Computed properties of SnReSe2Te2 (Pm)

This crystal was derived from PtMoSe2Te2 (Pm; itself made from PtSe2 by substitution) by replacing Mo by Re, then replacing Pt by Sn.

Structure relaxed by r2SCAN+rVV10 in the program VASP.

Computing times, on virtual CPUs of a shared Intel Xeon server
Method | k-points | One run
r2SCAN+rVV10 (VASP) | 7×11×6 | 4.6 min on 2 CPUs
LAK (VASP) | 7×11×6 | 12 min on 1 CPU
One run is the wall time to compute the 6-atom cell from scratch, at fixed geometry with those k-points, plus any analysis of its bands, orbitals and charges, which differs between methods.

A machine-learned potential finds that this structure, once disturbed, distorts and gains at least 42 meV per atom. The density of states is a broadened average over interpolated bands, and can be 20% or more from the value at the Fermi level itself. A review of the runs doubts the density of states from r2SCAN+rVV10 (VASP), as the average over energy may be far from the value at the Fermi level itself, and can even change the other way.

data_SnReSe2Te2
_symmetry_space_group_name_H-M 'Pm'
_symmetry_Int_Tables_number 6
_cell_length_a 6.08
_cell_length_b 3.505
_cell_length_c 7.283
_cell_angle_alpha 90
_cell_angle_beta 95.21
_cell_angle_gamma 90
loop_
_atom_site_label
_atom_site_fract_x
_atom_site_fract_y
_atom_site_fract_z
Se1 0.7363 0 0.7044
Se2 0.767 0.5 0.1471
Re1 0.9819 0 0.9952
Te1 0.2629 0.5 0.8507
Te2 0.2749 0 0.2949
Sn1 0.977 0.5 0.5077

Formation energy (eV/atom): r2SCAN+rVV10 gives −0.103
Volume per atom (Å³): r2SCAN+rVV10 gives 25.76
Density of states at E_F (states/eV per atom): r2SCAN+rVV10 gives 0.43

It has no band gap in r2SCAN+rVV10.